Relaxed structures: Sn4SSe6Te

A uniaxial stress strained Sn4SSe6Te along [11-20]. Positive strain is tensile. Indices refer to the conventional cell of the ordered crystal (P3m1). The atoms and the rest of the lattice relaxed, so that the only stress is the imposed one.

Sn4SSe6Te (P3m1), +1.5% uniaxial strain along [11-20], relaxed in r2SCAN+D3(BJ):
{"group": "Cm", "cell": {"a": 6.609, "b": 3.891, "c": 24.957, "beta": 90.16}, "sites": [["S", "2a", 0.3306, 0, 0.9423], ["Se", "2a", 0.1641, 0.5, 0.8248], ["Se", "2a", 0.1654, 0.5, 0.0611], ["Se", "2a", 0.1674, 0.5, 0.3093], ["Se", "2a", 0.1692, 0.5, 0.5574], ["Se", "2a", 0.3336, 0, 0.1839], ["Se", "2a", 0.3358, 0, 0.4317], ["Sn", "2a", 0.0005, 0, 0.2466], ["Sn", "2a", 0.0025, 0, 0.4944], ["Sn", "2a", 0.4977, 0.5, 0.7621], ["Sn", "2a", 0.4985, 0.5, 0.9988], ["Te", "2a", 0.3346, 0, 0.6877]]}

Sn4SSe6Te (P3m1), +1.5% uniaxial strain along [11-20], relaxed in rVV10:
{"group": "Cm", "cell": {"a": 6.79, "b": 3.993, "c": 24.293, "beta": 90.24}, "sites": [["S", "2a", 0.3293, 0, 0.94], ["Se", "2a", 0.1632, 0.5, 0.83], ["Se", "2a", 0.1649, 0.5, 0.065], ["Se", "2a", 0.1686, 0.5, 0.3121], ["Se", "2a", 0.1708, 0.5, 0.5594], ["Se", "2a", 0.3341, 0, 0.1799], ["Se", "2a", 0.3367, 0, 0.4268], ["Sn", "2a", 0.0014, 0, 0.246], ["Sn", "2a", 0.0036, 0, 0.4927], ["Sn", "2a", 0.4969, 0.5, 0.7642], ["Sn", "2a", 0.4978, 0.5, 0.9995], ["Te", "2a", 0.3329, 0, 0.6844]]}

Sn4SSe6Te (P3m1), +3% uniaxial strain along [11-20], relaxed in r2SCAN+D3(BJ):
{"group": "Cm", "cell": {"a": 6.581, "b": 3.948, "c": 24.822, "beta": 90.3}, "sites": [["S", "2a", 0.3276, 0, 0.9423], ["Se", "2a", 0.161, 0.5, 0.8249], ["Se", "2a", 0.1639, 0.5, 0.0611], ["Se", "2a", 0.1687, 0.5, 0.3093], ["Se", "2a", 0.1723, 0.5, 0.5574], ["Se", "2a", 0.3342, 0, 0.1837], ["Se", "2a", 0.3387, 0, 0.4317], ["Sn", "2a", 0.0015, 0, 0.2465], ["Sn", "2a", 0.0055, 0, 0.4943], ["Sn", "2a", 0.4951, 0.5, 0.7621], ["Sn", "2a", 0.4967, 0.5, 0.9988], ["Te", "2a", 0.3349, 0, 0.6878]]}

Sn4SSe6Te (P3m1), +3% uniaxial strain along [11-20], relaxed in rVV10:
{"group": "Cm", "cell": {"a": 6.766, "b": 4.052, "c": 24.086, "beta": 90.45}, "sites": [["S", "2a", 0.3257, 0, 0.9397], ["Se", "2a", 0.1594, 0.5, 0.8304], ["Se", "2a", 0.1634, 0.5, 0.0651], ["Se", "2a", 0.1703, 0.5, 0.3123], ["Se", "2a", 0.1747, 0.5, 0.5596], ["Se", "2a", 0.3348, 0, 0.1796], ["Se", "2a", 0.3397, 0, 0.4264], ["Sn", "2a", 0.0026, 0, 0.246], ["Sn", "2a", 0.0069, 0, 0.4927], ["Sn", "2a", 0.4934, 0.5, 0.7643], ["Sn", "2a", 0.4959, 0.5, 0.9994], ["Te", "2a", 0.3333, 0, 0.6844]]}

Sn4SSe6Te (P3m1), +4.5% uniaxial strain along [11-20], relaxed in r2SCAN+D3(BJ):
{"group": "Cm", "cell": {"a": 6.554, "b": 4.006, "c": 24.689, "beta": 90.36}, "sites": [["S", "2a", 0.3265, 0, 0.9422], ["Se", "2a", 0.1588, 0.5, 0.8251], ["Se", "2a", 0.1639, 0.5, 0.0611], ["Se", "2a", 0.1695, 0.5, 0.3094], ["Se", "2a", 0.1726, 0.5, 0.5574], ["Se", "2a", 0.3353, 0, 0.1837], ["Se", "2a", 0.3392, 0, 0.4316], ["Sn", "2a", 0.0025, 0, 0.2465], ["Sn", "2a", 0.0058, 0, 0.4943], ["Sn", "2a", 0.4939, 0.5, 0.7622], ["Sn", "2a", 0.4967, 0.5, 0.9987], ["Te", "2a", 0.3354, 0, 0.6878]]}

Sn4SSe6Te (P3m1), +4.5% uniaxial strain along [11-20], relaxed in rVV10:
{"group": "Cm", "cell": {"a": 6.745, "b": 4.111, "c": 23.86, "beta": 90.62}, "sites": [["S", "2a", 0.3212, 0, 0.9394], ["Se", "2a", 0.1555, 0.5, 0.8308], ["Se", "2a", 0.1604, 0.5, 0.0654], ["Se", "2a", 0.1718, 0.5, 0.3126], ["Se", "2a", 0.1798, 0.5, 0.56], ["Se", "2a", 0.3352, 0, 0.1791], ["Se", "2a", 0.3442, 0, 0.4261], ["Sn", "2a", 0.0035, 0, 0.2459], ["Sn", "2a", 0.0114, 0, 0.4927], ["Sn", "2a", 0.4901, 0.5, 0.7644], ["Sn", "2a", 0.4928, 0.5, 0.9993], ["Te", "2a", 0.3339, 0, 0.6843]]}

Sn4SSe6Te (P3m1), +4.5% uniaxial strain along [11-20], other dimensions held, relaxed in r2SCAN+D3(BJ):
{"group": "Cm", "cell": {"a": 6.639, "b": 4.006, "c": 25.084, "beta": 90.0}, "sites": [["S", "2a", 0.327, 0, 0.0566], ["Se", "2a", 0.1598, 0.5, 0.1761], ["Se", "2a", 0.1625, 0.5, 0.94], ["Se", "2a", 0.1685, 0.5, 0.6918], ["Se", "2a", 0.1722, 0.5, 0.4438], ["Se", "2a", 0.3353, 0, 0.8151], ["Se", "2a", 0.34, 0, 0.5673], ["Sn", "2a", 0.0019, 0, 0.7534], ["Sn", "2a", 0.006, 0, 0.5058], ["Sn", "2a", 0.4949, 0.5, 0.238], ["Sn", "2a", 0.496, 0.5, 0.0012], ["Te", "2a", 0.3359, 0, 0.3108]]}

Sn4SSe6Te (P3m1), +4.5% uniaxial strain along [11-20], other dimensions held, relaxed in rVV10:
{"group": "Cm", "cell": {"a": 6.814, "b": 4.111, "c": 24.475, "beta": 90.0}, "sites": [["S", "2a", 0.3272, 0, 0.0588], ["Se", "2a", 0.1593, 0.5, 0.1707], ["Se", "2a", 0.1632, 0.5, 0.936], ["Se", "2a", 0.1682, 0.5, 0.6892], ["Se", "2a", 0.1722, 0.5, 0.4421], ["Se", "2a", 0.3351, 0, 0.8193], ["Se", "2a", 0.3392, 0, 0.5726], ["Sn", "2a", 0.0017, 0, 0.7542], ["Sn", "2a", 0.0053, 0, 0.5076], ["Sn", "2a", 0.4944, 0.5, 0.2355], ["Sn", "2a", 0.4973, 0.5, 0.0004], ["Te", "2a", 0.3369, 0, 0.3136]]}
